Relaxed structures: AlAgCu2

In AlAgCu2, every Ag atom was replaced by Rh, In or Pt. Each began in the structure of AlAgCu2, and the atoms and the lattice relaxed within its symmetry.

AlAgCu2 (P2/m), relaxed in PBEsol (Quantum ESPRESSO):
{"group": "P2/m", "cell": {"a": 4.434, "b": 2.829, "c": 4.474, "beta": 105.33}, "sites": [["Ag", "1f", 0, 0.5, 0.5], ["Al", "1a", 0, 0, 0], ["Cu", "1e", 0.5, 0.5, 0], ["Cu", "1g", 0.5, 0, 0.5]]}

AlRhCu2 (P4/mmm), relaxed in PBE (VASP):
{"group": "P4/mmm", "cell": {"a": 3.614, "c": 3.964}, "sites": [["Al", "1a", 0, 0, 0], ["Cu", "2e", 0, 0.5, 0.5], ["Rh", "1c", 0.5, 0.5, 0]]}

AlPtCu2 (P2/m), relaxed in PBEsol (Quantum ESPRESSO):
{"group": "P2/m", "cell": {"a": 4.339, "b": 2.773, "c": 4.509, "beta": 107.08}, "sites": [["Al", "1a", 0, 0, 0], ["Cu", "1f", 0, 0.5, 0.5], ["Cu", "1g", 0.5, 0, 0.5], ["Pt", "1e", 0.5, 0.5, 0]]}

AlPtCu2 (P2/m), relaxed in SCAN (VASP):
{"group": "P2/m", "cell": {"a": 4.305, "b": 2.767, "c": 4.495, "beta": 106.99}, "sites": [["Al", "1a", 0, 0, 0], ["Cu", "1f", 0, 0.5, 0.5], ["Cu", "1g", 0.5, 0, 0.5], ["Pt", "1e", 0.5, 0.5, 0]]}

AlRhCu2 (P2/m), held on the lattice of AlAgCu2, relaxed in PBE (VASP):
{"group": "P2/m", "cell": {"a": 4.58, "b": 2.829, "c": 4.62, "beta": 107.51}, "sites": [["Al", "1a", 0, 0, 0], ["Cu", "1e", 0.5, 0.5, 0], ["Cu", "1g", 0.5, 0, 0.5], ["Rh", "1f", 0, 0.5, 0.5]]}
